Relaxed structures: Sc6In2O

In Sc6In2O, one In atom in 8 was replaced by Si, Cd or Pb. All runs used one cell of 36 atoms, in which the atoms and the lattice relaxed.

Sc6In2O (Fm-3m), relaxed in HISS:
{"group": "Fm-3m", "cell": {"a": 8.983}, "sites": [["In", "8c", 0.25, 0.25, 0.25], ["O", "4a", 0, 0, 0], ["Sc", "24e", 0, 0, 0.2467]]}

Sc6In2O (Fm-3m), relaxed in HSE06:
{"group": "Fm-3m", "cell": {"a": 8.984}, "sites": [["In", "8c", 0.25, 0.25, 0.25], ["O", "4a", 0, 0, 0], ["Sc", "24e", 0, 0, 0.2462]]}

Si substituting for In in Sc6In2O (Fm-3m), 1 in 8, relaxed in r2SCAN:
{"group": "P-43m", "cell": {"a": 8.931}, "sites": [["In", "1b", 0.5, 0.5, 0.5], ["In", "3c", 0, 0.5, 0.5], ["In", "3d", 0, 0, 0.5], ["O", "4e", 0.2522, 0.2522, 0.7478], ["Sc", "12i", 0.003, 0.2434, 0.7566], ["Sc", "12i", 0.2484, 0.2484, 0.5021], ["Si", "1a", 0, 0, 0]]}

Si substituting for In in Sc6In2O (Fm-3m), 1 in 8, relaxed in PBEsol:
{"group": "P-43m", "cell": {"a": 8.837}, "sites": [["In", "1b", 0.5, 0.5, 0.5], ["In", "3c", 0, 0.5, 0.5], ["In", "3d", 0, 0, 0.5], ["O", "4e", 0.2515, 0.2515, 0.7485], ["Sc", "12i", 0.003, 0.2438, 0.7562], ["Sc", "12i", 0.2485, 0.2485, 0.5025], ["Si", "1a", 0, 0, 0]]}

Si substituting for In in Sc6In2O (Fm-3m), 1 in 8, relaxed in HISS:
{"group": "P-43m", "cell": {"a": 8.936}, "sites": [["In", "1b", 0.5, 0.5, 0.5], ["In", "3c", 0, 0.5, 0.5], ["In", "3d", 0, 0, 0.5], ["O", "4e", 0.2548, 0.2548, 0.7452], ["Sc", "12i", 0.0035, 0.2406, 0.7594], ["Sc", "12i", 0.2484, 0.2484, 0.5013], ["Si", "1a", 0, 0, 0]]}

Si substituting for In in Sc6In2O (Fm-3m), 1 in 8, relaxed in HSE06:
{"group": "P-43m", "cell": {"a": 8.938}, "sites": [["In", "1b", 0.5, 0.5, 0.5], ["In", "3c", 0, 0.5, 0.5], ["In", "3d", 0, 0, 0.5], ["O", "4e", 0.2546, 0.2546, 0.7454], ["Sc", "12i", 0.0041, 0.2422, 0.7578], ["Sc", "12i", 0.2478, 0.2478, 0.502], ["Si", "1a", 0, 0, 0]]}

Cd substituting for In in Sc6In2O (Fm-3m), 1 in 8, relaxed in r2SCAN:
{"group": "P-43m", "cell": {"a": 8.971}, "sites": [["Cd", "1a", 0, 0, 0], ["In", "1b", 0.5, 0.5, 0.5], ["In", "3c", 0, 0.5, 0.5], ["In", "3d", 0, 0, 0.5], ["O", "4e", 0.2493, 0.2493, 0.7507], ["Sc", "12i", 0.0033, 0.2499, 0.7501], ["Sc", "12i", 0.2501, 0.2501, 0.503]]}

Cd substituting for In in Sc6In2O (Fm-3m), 1 in 8, relaxed in PBEsol:
{"group": "P-43m", "cell": {"a": 8.875}, "sites": [["Cd", "1a", 0, 0, 0], ["In", "1b", 0.5, 0.5, 0.5], ["In", "3c", 0, 0.5, 0.5], ["In", "3d", 0, 0, 0.5], ["O", "4e", 0.2496, 0.2496, 0.7504], ["Sc", "12i", 0.0037, 0.2498, 0.7502], ["Sc", "12i", 0.25, 0.25, 0.5032]]}

Cd substituting for In in Sc6In2O (Fm-3m), 1 in 8, relaxed in HISS:
{"group": "P-43m", "cell": {"a": 8.981}, "sites": [["Cd", "1a", 0, 0, 0], ["In", "1b", 0.5, 0.5, 0.5], ["In", "3c", 0, 0.5, 0.5], ["In", "3d", 0, 0, 0.5], ["O", "4e", 0.248, 0.248, 0.752], ["Sc", "12i", 0.0032, 0.2506, 0.7494], ["Sc", "12i", 0.2498, 0.2498, 0.5033]]}

Cd substituting for In in Sc6In2O (Fm-3m), 1 in 8, relaxed in HSE06:
{"group": "P-43m", "cell": {"a": 8.982}, "sites": [["Cd", "1a", 0, 0, 0], ["In", "1b", 0.5, 0.5, 0.5], ["In", "3c", 0, 0.5, 0.5], ["In", "3d", 0, 0, 0.5], ["O", "4e", 0.2482, 0.2482, 0.7518], ["Sc", "12i", 0.0038, 0.2502, 0.7498], ["Sc", "12i", 0.2504, 0.2504, 0.504]]}

Pb substituting for In in Sc6In2O (Fm-3m), 1 in 8, relaxed in r2SCAN:
{"group": "P-43m", "cell": {"a": 8.981}, "sites": [["In", "1b", 0.5, 0.5, 0.5], ["In", "3c", 0, 0.5, 0.5], ["In", "3d", 0, 0, 0.5], ["O", "4e", 0.2503, 0.2503, 0.7497], ["Pb", "1a", 0, 0, 0], ["Sc", "12i", 0.0028, 0.2514, 0.7486], ["Sc", "12i", 0.2499, 0.2499, 0.5032]]}

Pb substituting for In in Sc6In2O (Fm-3m), 1 in 8, relaxed in PBEsol:
{"group": "P-43m", "cell": {"a": 8.886}, "sites": [["In", "1b", 0.5, 0.5, 0.5], ["In", "3c", 0, 0.5, 0.5], ["In", "3d", 0, 0, 0.5], ["O", "4e", 0.2503, 0.2503, 0.7497], ["Pb", "1a", 0, 0, 0], ["Sc", "12i", 0.0031, 0.2512, 0.7488], ["Sc", "12i", 0.25, 0.25, 0.5034]]}

Pb substituting for In in Sc6In2O (Fm-3m), 1 in 8, relaxed in HISS:
{"group": "P-43m", "cell": {"a": 8.987}, "sites": [["In", "1b", 0.5, 0.5, 0.5], ["In", "3c", 0, 0.5, 0.5], ["In", "3d", 0, 0, 0.5], ["O", "4e", 0.2516, 0.2516, 0.7484], ["Pb", "1a", 0, 0, 0], ["Sc", "12i", 0.0031, 0.2509, 0.7491], ["Sc", "12i", 0.2496, 0.2496, 0.5034]]}

Pb substituting for In in Sc6In2O (Fm-3m), 1 in 8, relaxed in HSE06:
{"group": "P-43m", "cell": {"a": 8.989}, "sites": [["In", "1b", 0.5, 0.5, 0.5], ["In", "3c", 0, 0.5, 0.5], ["In", "3d", 0, 0, 0.5], ["O", "4e", 0.2513, 0.2513, 0.7487], ["Pb", "1a", 0, 0, 0], ["Sc", "12i", 0.0037, 0.251, 0.749], ["Sc", "12i", 0.2496, 0.2496, 0.5038]]}
